Relaxed structures: LaGaO3

In LaGaO3, one La atom in 8 was replaced by Eu or Gd. All runs used one cell of 40 atoms, in which the atoms and the lattice relaxed.

Eu substituting for La in LaGaO3 (R-3c), 1 in 8, spin-polarized, relaxed in PBEsol:
{"group": "R32", "cell": {"a": 11.033, "c": 13.243}, "sites": [["Eu", "3b", 0, 0, 0.5], ["Ga", "6c", 0, 0, 0.2509], ["Ga", "18f", 0.0013, 0.5007, 0.2497], ["La", "3a", 0, 0, 0], ["La", "9d", 0, 0.4997, 0], ["La", "9e", 0, 0.4995, 0.5], ["O", "9d", 0, 0.2174, 0], ["O", "9d", 0, 0.7167, 0], ["O", "9e", 0, 0.284, 0.5], ["O", "9e", 0, 0.7875, 0.5], ["O", "18f", 0.05, 0.166, 0.666], ["O", "18f", 0.0506, 0.8834, 0.1669]]}

Eu substituting for La in LaGaO3 (R-3c), 1 in 8, spin-polarized, relaxed in r2SCAN (doubtful: the run may have ended in a false, metastable or unconverged electronic or spin state):
{"group": "R32", "cell": {"a": 11.044, "c": 13.329}, "sites": [["Eu", "3b", 0, 0, 0.5], ["Ga", "6c", 0, 0, 0.2508], ["Ga", "18f", 0.0015, 0.5009, 0.2501], ["La", "3a", 0, 0, 0], ["La", "9d", 0, 0.4994, 0], ["La", "9e", 0, 0.4989, 0.5], ["O", "9d", 0, 0.2197, 0], ["O", "9d", 0, 0.7183, 0], ["O", "9e", 0, 0.2805, 0.5], ["O", "9e", 0, 0.7868, 0.5], ["O", "18f", 0.0522, 0.1664, 0.6669], ["O", "18f", 0.0526, 0.8851, 0.1665]]}

Gd substituting for La in LaGaO3 (R-3c), 1 in 8, spin-polarized, relaxed in PBEsol:
{"group": "R32", "cell": {"a": 11.03, "c": 13.233}, "sites": [["Ga", "6c", 0, 0, 0.251], ["Ga", "18f", 0.0016, 0.5008, 0.2496], ["Gd", "3b", 0, 0, 0.5], ["La", "3a", 0, 0, 0], ["La", "9d", 0, 0.4994, 0], ["La", "9e", 0, 0.4994, 0.5], ["O", "9d", 0, 0.2173, 0], ["O", "9d", 0, 0.7163, 0], ["O", "9e", 0, 0.2847, 0.5], ["O", "9e", 0, 0.7906, 0.5], ["O", "18f", 0.0492, 0.165, 0.6651], ["O", "18f", 0.0505, 0.883, 0.1671]]}

Gd substituting for La in LaGaO3 (R-3c), 1 in 8, spin-polarized, relaxed in r2SCAN:
{"group": "R32", "cell": {"a": 11.045, "c": 13.307}, "sites": [["Ga", "6c", 0, 0, 0.2511], ["Ga", "18f", 0.0016, 0.5008, 0.2496], ["Gd", "3b", 0, 0, 0.5], ["La", "3a", 0, 0, 0], ["La", "9d", 0, 0.4995, 0], ["La", "9e", 0, 0.4993, 0.5], ["O", "9d", 0, 0.2194, 0], ["O", "9d", 0, 0.7184, 0], ["O", "9e", 0, 0.2827, 0.5], ["O", "9e", 0, 0.7885, 0.5], ["O", "18f", 0.0511, 0.1649, 0.6649], ["O", "18f", 0.0525, 0.885, 0.1671]]}
